Relaxed structures: In3AlGa2N6

Films of In3AlGa2N6 with (10-10) faces were cut to different thicknesses. Each has the bulk's composition, and bare surfaces. Indices refer to the conventional cell of the ordered crystal (P31m). On the hexagonal axes of the simpler crystal in which Al and Ga aren't told apart, (10-10) is of the type {11-20}. The in-plane lattice was held at the bulk's, and all atoms relaxed.

The (10-10) surface of In3AlGa2N6 (P31m), 5.1 Å film, relaxed in PBE (VASP):
12
Lattice="5.8503 0 0 0 5.5395 0 0 0 16.3777" pbc="T T F"
N 0.072 4.685 6.355
In 4.049 0.071 6.543
N 3.878 2.148 6.636
Ga 5.61 2.894 6.782
N 1.025 2.161 8.189
Al 2.901 2.734 8.189
N 2.959 4.646 8.189
In 1 5.485 8.189
Ga 5.61 2.894 9.596
N 3.878 2.148 9.741
In 4.049 0.071 9.835
N 0.072 4.685 10.022

The (10-10) surface of In3AlGa2N6 (P31m), 10.1 Å film, relaxed in PBE (VASP):
24
Lattice="5.8503 0 0 0 5.5395 0 0 0 21.4442" pbc="T T F"
N 0.068 4.65 6.291
In 4.06 0.044 6.524
N 3.934 2.101 6.789
Ga 5.631 2.907 6.905
In 0.993 5.532 8.044
N 2.934 4.656 8.107
Al 2.902 2.762 8.218
N 1.035 2.185 8.251
N 0.007 4.757 9.829
In 3.869 0.012 9.857
N 3.845 2.221 9.87
Ga 5.824 2.795 9.921
Ga 2.899 2.795 11.524
In 0.944 0.012 11.587
N 0.92 2.221 11.574
N 2.932 4.757 11.615
N 3.96 2.185 13.193
Al 5.827 2.762 13.226
N 0.009 4.656 13.338
In 3.918 5.532 13.401
Ga 2.706 2.907 14.539
N 1.009 2.101 14.656
In 1.135 0.044 14.92
N 2.994 4.65 15.154

The (10-10) surface of In3AlGa2N6 (P31m), 15.2 Å film, relaxed in PBE (VASP):
36
Lattice="5.8503 0 0 0 5.5395 0 0 0 26.5107" pbc="T T F"
N 0.082 4.619 6.279
In 4.074 0.017 6.506
N 3.953 2.067 6.83
Ga 5.643 2.889 6.935
In 1.004 5.519 8.026
N 2.94 4.636 8.082
Al 2.913 2.746 8.247
N 1.046 2.169 8.289
In 3.879 0.016 9.81
N 0.009 4.747 9.801
N 3.85 2.221 9.912
Ga 5.827 2.794 9.959
In 0.941 0.024 11.545
N 2.913 4.764 11.542
N 0.928 2.227 11.647
Ga 2.908 2.811 11.592
In 3.891 0.038 13.255
N 3.936 2.239 13.255
Al 5.824 2.817 13.255
N 5.837 4.701 13.255
N 0.928 2.227 14.864
Ga 2.908 2.811 14.919
In 0.941 0.024 14.965
N 2.913 4.764 14.969
N 3.85 2.221 16.599
Ga 5.827 2.794 16.551
In 3.879 0.016 16.7
N 0.009 4.747 16.71
N 1.046 2.169 18.221
Al 2.913 2.746 18.263
N 2.94 4.636 18.429
In 1.004 5.519 18.485
Ga 5.643 2.889 19.575
N 3.953 2.067 19.681
In 4.074 0.017 20.005
N 0.082 4.619 20.232
